Computed properties of In2AlGaO6 (P-3m1)

This crystal was built from InGaO3 (P63/mmc) by making a 2 + 2 superlattice of Ga and Al (0001) planes.

The geometry is from PBEsol (VASP, 520 eV cutoff) under symmetry constraints. Single-point runs followed with the hybrid HSE06@PBE (GPAW). Values from the machine-learned potential MACE-MPA-0+D3(BJ) follow a separate relaxation.

Computing times, on virtual CPUs of a shared server
Method | k-points | One run
PBEsol (VASP) | 7×7×1 | not given
r2SCAN (VASP) | 7×7×1 | not given
HSE06@PBE (GPAW) | 4×4×1 | 2.3 min on 6 CPUs
MACE-MPA-0+D3(BJ) | n/a | under 1 s on 1 CPU
One run is the wall time to compute the 20-atom cell from scratch, at fixed geometry with those k-points, plus any analysis of its bands, orbitals and charges, which differs between methods.

The crystal is trigonal (P-3m1). Its primitive cell in extended XYZ format, in Å:
20
Lattice="3.2932 0 0 -1.6466 2.852 0 0 0 23.9712" pbc="T T T"
O 0 1.901 5.02
O 0 1.901 16.806
O 1.647 0.951 10.914
O 1.647 0.951 22.898
O 1.647 0.951 7.165
O 1.647 0.951 18.951
O 0 1.901 1.074
O 0 1.901 13.057
O 0 0 3.048
O 0 0 14.931
O 0 0 9.04
O 0 0 20.924
Al 1.647 0.951 9.039
Al 0 1.901 14.932
Ga 1.647 0.951 20.925
Ga 0 1.901 3.046
In 0 0 6.091
In 0 0 17.88
In 0 0 0
In 0 0 11.986

At 0 K, MACE-MPA-0+D3(BJ) finds no imaginary vibration in a supercell of 80 atoms.

Property | Method and value
Band gap (eV) | PBEsol gives 1.68, HSE06@PBE gives 3.33
Formation energy (eV/atom) | PBEsol gives −2.101, MACE-MPA-0+D3(BJ) gives −2.229
Volume per atom (Å³) | PBEsol gives 11.26, MACE-MPA-0+D3(BJ) gives 11.42
Bulk modulus (GPa) | MACE-MPA-0+D3(BJ) gives 175
Harmonic-mean electron mass (m_e) | PBEsol gives 0.257

In PBEsol the gap is indirect; the valence edge is mainly O p; the conduction edge is mainly O s, In s and Ga s.